Tetragonal SrCa2SnO from first principles

This crystal was modelled from Ba3SnO (Pm-3m) by replacing 33.3% of the Ba by Sr in an ordered pattern, then replacing Ba by Ca.

Our DFT code relaxed the cell in r2SCAN, with our DFT code's soft PAW datasets, plane waves to 500 eV, Gaussian smearing of 0.1 eV. A copy was also relaxed with PBEsol (our DFT code), the machine-learned potential MACE-MPA-0 and LAK (VASP).

Computing times, on virtual CPUs of a shared AMD EPYC server
Method | k-points | One run
r2SCAN (our DFT code) | 7×7×7 | 30 s on 1 CPU
r2SCAN (VASP) | 7×7×7 | not given
PBEsol (our DFT code) | 7×7×7 | 20 s on 1 CPU
SCAN+rVV10 (VASP) | 7×7×7 | not given
LAK (VASP) | 7×7×7 | not given
LC-ωPBE (our DFT code) | 3×3×3 | 29 s on 1 CPU
HSE06 (our DFT code) | 7×7×7 | 38 s on 4 CPUs
MACE-MPA-0 | n/a | under 1 s on 1 CPU
One run is the wall time to compute the 5-atom cell from scratch, at fixed geometry with those k-points, plus any analysis of its bands, orbitals and charges, which differs between methods. Semilocal runs correct the energies, forces and stresses of LC-ωPBE (our DFT code) for a coarse k-mesh, and a single run's time leaves them out.

Tetragonal, P4/mmm (No. 123), with a = 4.886 Å, c = 5.038 Å
O 1d (1/2, 1/2, 1/2)
Sn 1a (0, 0, 0)
Sr 1c (1/2, 1/2, 0)
Ca 2e (0, 1/2, 1/2)

Property | r2SCAN | PBEsol | MACE-MPA-0 | LAK
Formation energy (eV/atom) | −1.745 | −1.640 | −1.629 | −1.654
Volume per atom (Å³) | 24.05 | 23.38 | 24.50 | 24.68
Bulk modulus (GPa) | n/a | 55 | 56 | n/a
Shear modulus (GPa) | n/a | 44 | 41 | n/a
Debye temperature from elasticity (K) | n/a | 369 | 356 | n/a
Highest TO phonon at Γ (cm⁻¹) | 324 | 316 | 281 | n/a

It has no band gap in r2SCAN.

At 0 K, r2SCAN finds no imaginary vibration at the zone centre.